Relaxed structures: SnSiO4

Films of SnSiO4 with (100) faces were cut to different thicknesses. Each has the bulk's composition, and bare surfaces. Indices refer to the conventional cell of the ordered crystal (P-421m). The in-plane lattice was held at the bulk's, and all atoms relaxed.

The (100) surface of SnSiO4 (P-421m), 6.8 Å film, relaxed in PBE:
18
Lattice="4.5253 0 0 0 5.9664 0 0 0 19.3548" pbc="T T F"
O 4.178 5.602 6.409
O 3.653 2.257 6.498
Si 4.243 0.958 7.391
Sn 0.024 3.859 7.384
O 0.959 1.982 8.038
O 1.238 5.158 8.341
O 3.311 0.556 8.759
O 3.221 3.703 8.919
Sn 2.263 2.029 9.677
Si 2.263 4.971 9.677
O 1.304 3.703 10.436
O 1.214 0.556 10.596
O 3.287 5.158 11.014
O 3.566 1.982 11.317
Si 0.283 0.958 11.964
Sn 4.501 3.859 11.971
O 0.873 2.257 12.857
O 0.348 5.602 12.946

The (100) surface of SnSiO4 (P-421m), 11.3 Å film, relaxed in PBE:
30
Lattice="4.5253 0 0 0 5.9664 0 0 0 23.8801" pbc="T T F"
O 4.245 5.711 6.391
O 3.621 2.389 6.514
Si 4.234 1.072 7.353
Sn 0.015 3.974 7.409
O 0.971 2.056 8
O 1.347 5.11 8.331
O 3.345 0.623 8.715
O 3.343 3.799 9.05
Sn 2.25 2.079 9.628
Si 2.309 5.101 9.735
O 1.383 0.462 10.531
O 1.517 3.745 10.578
O 3.629 5.301 11.046
O 3.709 1.931 11.114
Si 0 0.591 11.94
Sn 0 3.65 11.94
O 0.816 1.931 12.766
O 0.897 5.301 12.834
O 3.142 0.462 13.349
O 3.008 3.745 13.302
Si 2.216 5.101 14.145
Sn 2.275 2.079 14.252
O 1.182 3.799 14.83
O 1.181 0.623 15.165
O 3.178 5.11 15.549
O 3.554 2.056 15.88
Si 0.291 1.072 16.527
Sn 4.511 3.974 16.472
O 0.904 2.389 17.366
O 0.28 5.711 17.489
